Relaxed structures: BAs

Films of BAs with (110) faces were cut to different thicknesses. Each has the bulk's composition, and bare surfaces. The in-plane lattice was held at the bulk's, and all atoms relaxed.

The (110) surface of BAs (F-43m), 5.1 Å film, relaxed in PBE:
6
Lattice="4.8093 0 0 0 3.4007 0 0 0 16.4058" pbc="T T F"
As 3.587 0 6.307
B 2.59 1.7 6.874
B 4.637 0 8.203
As 1.046 1.7 8.203
B 2.59 1.7 9.531
As 3.587 0 10.099

The (110) surface of BAs (F-43m), 10.2 Å film, relaxed in PBE:
12
Lattice="4.8093 0 0 0 3.4007 0 0 0 21.5144" pbc="T T F"
As 3.635 0 6.337
B 2.637 1.7 6.891
B 4.749 0 8.19
As 1.118 1.7 8.204
As 3.547 0 9.893
B 2.349 1.7 9.921
B 4.753 0 11.593
As 1.143 1.7 11.622
As 3.523 0 13.31
B 2.344 1.7 13.324
B 0.232 0 14.623
As 1.23 1.7 15.177

The (110) surface of BAs (F-43m), 20.4 Å film, relaxed in PBE:
24
Lattice="4.8093 0 0 0 3.4007 0 0 0 31.7317" pbc="T T F"
As 3.667 0 6.346
B 2.669 1.7 6.898
B 4.78 0 8.202
As 1.15 1.7 8.211
As 3.58 0 9.904
B 2.381 1.7 9.927
B 4.777 0 11.614
As 1.169 1.7 11.618
As 3.575 0 13.315
B 2.374 1.7 13.317
B 4.777 0 15.016
As 1.17 1.7 15.016
As 3.574 0 16.716
B 2.373 1.7 16.716
B 4.779 0 18.415
As 1.171 1.7 18.417
As 3.574 0 20.114
B 2.372 1.7 20.118
B 4.786 0 21.804
As 1.175 1.7 21.828
As 3.555 0 23.52
B 2.375 1.7 23.53
B 0.264 0 24.833
As 1.263 1.7 25.385
